Relaxed structures: AgBiO2

The crystal structure of AgBiO2 was changed from P4mm to P63/mmc, R-3m or C2/m. The composition was held, and the atoms and the lattice relaxed within each structure's symmetry.

AgBiO2 (P4mm), unstable to distortion according to a learned potential, relaxed in PBEsol (VASP):
{"group": "P4mm", "cell": {"a": 4.037, "c": 3.664}, "sites": [["Ag", "1a", 0, 0, 0.7016], ["Bi", "1b", 0.5, 0.5, 0.2847], ["O", "2c", 0, 0.5, 0.0068]]}

AgBiO2 (R-3m), unstable to distortion according to a learned potential, relaxed in PBEsol (VASP):
{"group": "R-3m", "cell": {"a": 3.645, "c": 18.92}, "sites": [["Ag", "3b", 0, 0, 0.5], ["Bi", "3a", 0, 0, 0], ["O", "6c", 0, 0, 0.3925]]}

AgBiO2 (C2/m), relaxed in PBEsol (VASP):
{"group": "C2/m", "cell": {"a": 12.395, "b": 3.54, "c": 6.614, "beta": 98.26}, "sites": [["Ag", "2a", 0, 0, 0], ["Ag", "2d", 0, 0.5, 0.5], ["Bi", "4i", 0.2407, 0, 0.7399], ["O", "4i", 0.1614, 0, 0.1181], ["O", "4i", 0.1637, 0.5, 0.5111]]}
